Relaxed structures: Ba2AgSb

Shear strain was applied to Ba2AgSb between [110] and [001]. The strain is the decrease of the right angle between them, in hundredths of a radian. Indices refer to the conventional cell of the ordered crystal (Fm-3m). Only the atoms relaxed in the strained cells.

Ba2AgSb (Fm-3m), relaxed in PBE (GPAW):
{"group": "Fm-3m", "cell": {"a": 8.371}, "sites": [["Ag", "4b", 0, 0, 0.5], ["Ba", "8c", 0.25, 0.25, 0.25], ["Sb", "4a", 0, 0, 0]]}

Ba2AgSb (Fm-3m), relaxed in AM05 (VASP):
{"group": "Fm-3m", "cell": {"a": 8.209}, "sites": [["Ag", "4b", 0, 0, 0.5], ["Ba", "8c", 0.25, 0.25, 0.25], ["Sb", "4a", 0, 0, 0]]}

Ba2AgSb (Fm-3m), relaxed in r2SCAN (GPAW):
{"group": "Fm-3m", "cell": {"a": 8.348}, "sites": [["Ag", "4b", 0, 0, 0.5], ["Ba", "8c", 0.25, 0.25, 0.25], ["Sb", "4a", 0, 0, 0]]}

Ba2AgSb (Fm-3m), relaxed in revPBE+D3(BJ) (SIESTA):
{"group": "Fm-3m", "cell": {"a": 8.174}, "sites": [["Ag", "4b", 0, 0, 0.5], ["Ba", "8c", 0.25, 0.25, 0.25], ["Sb", "4a", 0, 0, 0]]}

Ba2AgSb (Fm-3m), +1.12% shear strain between [110] and [001], relaxed in PBE (GPAW):
{"group": "C2/m", "cell": {"a": 10.199, "b": 5.919, "c": 5.92, "beta": 124.84}, "sites": [["Ag", "2d", 0, 0.5, 0.5], ["Ba", "4i", 0.25, 0.5, 0.2506], ["Sb", "2a", 0, 0, 0]]}

Ba2AgSb (Fm-3m), +1.12% shear strain between [110] and [001], relaxed in revPBE+D3(BJ) (SIESTA):
{"group": "C2/m", "cell": {"a": 9.958, "b": 5.78, "c": 5.78, "beta": 124.84}, "sites": [["Ag", "2d", 0, 0.5, 0.5], ["Ba", "4i", 0.25, 0, 0.7492], ["Sb", "2a", 0, 0, 0]]}

Ba2AgSb (Fm-3m), +2.25% shear strain between [110] and [001], relaxed in PBE (GPAW):
{"group": "C2/m", "cell": {"a": 10.144, "b": 5.919, "c": 5.92, "beta": 124.4}, "sites": [["Ag", "2d", 0, 0.5, 0.5], ["Ba", "4i", 0.25, 0.5, 0.2512], ["Sb", "2a", 0, 0, 0]]}

Ba2AgSb (Fm-3m), +2.25% shear strain between [110] and [001], relaxed in revPBE+D3(BJ) (SIESTA):
{"group": "C2/m", "cell": {"a": 9.905, "b": 5.78, "c": 5.78, "beta": 124.4}, "sites": [["Ag", "2d", 0, 0.5, 0.5], ["Ba", "4i", 0.2499, 0, 0.7481], ["Sb", "2a", 0, 0, 0]]}

Ba2AgSb (Fm-3m), +3.38% shear strain between [110] and [001], relaxed in PBE (GPAW):
{"group": "C2/m", "cell": {"a": 10.09, "b": 5.919, "c": 5.92, "beta": 123.97}, "sites": [["Ag", "2d", 0, 0.5, 0.5], ["Ba", "4i", 0.25, 0.5, 0.2518], ["Sb", "2a", 0, 0, 0]]}

Ba2AgSb (Fm-3m), +3.38% shear strain between [110] and [001], relaxed in AM05 (VASP):
{"group": "C2/m", "cell": {"a": 9.894, "b": 5.805, "c": 5.806, "beta": 123.97}, "sites": [["Ag", "2d", 0, 0.5, 0.5], ["Ba", "4i", 0.25, 0.5, 0.2525], ["Sb", "2a", 0, 0, 0]]}

Ba2AgSb (Fm-3m), +3.38% shear strain between [110] and [001], relaxed in r2SCAN (GPAW):
{"group": "C2/m", "cell": {"a": 10.062, "b": 5.903, "c": 5.904, "beta": 123.97}, "sites": [["Ag", "2d", 0, 0.5, 0.5], ["Ba", "4i", 0.25, 0.5, 0.2522], ["Sb", "2a", 0, 0, 0]]}

Ba2AgSb (Fm-3m), +3.38% shear strain between [110] and [001], relaxed in revPBE+D3(BJ) (SIESTA):
{"group": "C2/m", "cell": {"a": 9.852, "b": 5.78, "c": 5.781, "beta": 123.97}, "sites": [["Ag", "2d", 0, 0.5, 0.5], ["Ba", "4i", 0.2499, 0.5, 0.2525], ["Sb", "2a", 0, 0, 0]]}
